Relaxed structures: Ni3Sn2Sb2

Biaxial strain was applied to Ni3Sn2Sb2 in the (001) plane. Positive strain is tensile. Indices refer to the conventional cell of the ordered crystal (Cm). The atoms and the rest of the lattice relaxed, so that the only stress is the imposed one.

Ni3Sn2Sb2 (Cm), -1.5% biaxial strain in the (001) plane, relaxed in PBEsol (VASP):
{"group": "Cm", "cell": {"a": 11.94, "b": 3.97, "c": 5.318, "beta": 103.66}, "sites": [["Ni", "2a", 0.0013, 0, 0.0076], ["Ni", "2a", 0.2193, 0, 0.3325], ["Ni", "2a", 0.2822, 0.5, 0.6626], ["Sb", "2a", 0.0717, 0.5, 0.3137], ["Sb", "2a", 0.326, 0.5, 0.1805], ["Sn", "2a", 0.1702, 0, 0.8079], ["Sn", "2a", 0.4293, 0, 0.6952]]}

Ni3Sn2Sb2 (Cm), +1.5% biaxial strain in the (001) plane, relaxed in PBEsol (VASP):
{"group": "Cm", "cell": {"a": 12.303, "b": 4.091, "c": 5.183, "beta": 104.28}, "sites": [["Ni", "2a", 0.0015, 0, 0.0078], ["Ni", "2a", 0.2204, 0, 0.3327], ["Ni", "2a", 0.2813, 0.5, 0.6619], ["Sb", "2a", 0.0735, 0.5, 0.3138], ["Sb", "2a", 0.3269, 0.5, 0.1819], ["Sn", "2a", 0.1697, 0, 0.8069], ["Sn", "2a", 0.4267, 0, 0.695]]}

Ni3Sn2Sb2 (Cm), +3% biaxial strain in the (001) plane, relaxed in PBEsol (VASP):
{"group": "Cm", "cell": {"a": 12.485, "b": 4.152, "c": 5.127, "beta": 104.65}, "sites": [["Ni", "2a", 0.0015, 0, 0.0079], ["Ni", "2a", 0.2211, 0, 0.3336], ["Ni", "2a", 0.2808, 0.5, 0.6607], ["Sb", "2a", 0.0743, 0.5, 0.3143], ["Sb", "2a", 0.3273, 0.5, 0.1824], ["Sn", "2a", 0.1694, 0, 0.8065], ["Sn", "2a", 0.4255, 0, 0.6947]]}

Ni3Sn2Sb2 (Cm), +3% biaxial strain in the (001) plane, other dimensions held, relaxed in PBEsol (VASP):
{"group": "Cm", "cell": {"a": 12.485, "b": 4.152, "c": 5.253, "beta": 104.32}, "sites": [["Ni", "2a", 0.0016, 0, 0.0083], ["Ni", "2a", 0.2212, 0, 0.3332], ["Ni", "2a", 0.2804, 0.5, 0.6611], ["Sb", "2a", 0.0746, 0.5, 0.3138], ["Sb", "2a", 0.3264, 0.5, 0.1802], ["Sn", "2a", 0.17, 0, 0.808], ["Sn", "2a", 0.4257, 0, 0.6954]]}
